Crystal record: CuMnSeTe (Cm)

This crystal was built from MgMnSeTe (R3m; itself made from MnSe by substitution) by replacing Mg by Cu.

VASP relaxed the cell in PBEsol, with PBE PAW potentials (Mn_pv, Cu, Se, Te), a 500 eV cutoff, Gaussian smearing of 0.1 eV. A copy was also relaxed with the machine-learned potential MACE-MPA-0.

Computing times, on virtual CPUs of a shared server
Method | k-points | One run
PBEsol (VASP) | 6×10×6 | 3.4 min on 8 CPUs
MACE-MPA-0 | n/a | under 1 s on 1 CPU
One run is the wall time to compute the 8-atom cell from scratch, at fixed geometry with those k-points, plus any analysis of its bands, orbitals and charges, which differs between methods.

The relaxed crystal lies within 0.1 Å of the higher symmetry R3m. In a test of crystals so near a higher symmetry, about one in twenty had stopped over 1 meV per atom short of its minimum. The density of states is a broadened average over interpolated bands, and can be 20% or more from the value at the Fermi level itself. The formation energy's elemental references include antiferromagnetic fcc Mn. Bulk CuMnSeTe was computed with one antiparallel order, which can lower its symmetry. At its relaxed geometry under PBEsol, the parallel order ends about 45 meV per magnetic atom higher, and no other order was tried.

data_CuMnSeTe
_symmetry_space_group_name_H-M 'Cm'
_symmetry_Int_Tables_number 8
_cell_length_a 6.431
_cell_length_b 3.741
_cell_length_c 6.57
_cell_angle_alpha 90
_cell_angle_beta 108.58
_cell_angle_gamma 90
loop_
_atom_site_label
_atom_site_fract_x
_atom_site_fract_y
_atom_site_fract_z
Cu1 0.4921 0 0.4749
Mn1 0.0079 0 0.0279
Se1 0.7489 0 0.2506
Te1 0.251 0 0.7466

At 0 K, MACE-MPA-0 finds no imaginary vibration in a supercell of 64 atoms.

Formation energy (eV/atom): PBEsol gives −0.116, MACE-MPA-0 gives −0.176
Volume per atom (Å³): PBEsol gives 18.73, MACE-MPA-0 gives 20.39
Bulk modulus (GPa): MACE-MPA-0 gives 63
Density of states within 0.4 eV of E_F (states/eV per atom): PBEsol gives 0.38

It has no band gap in PBEsol.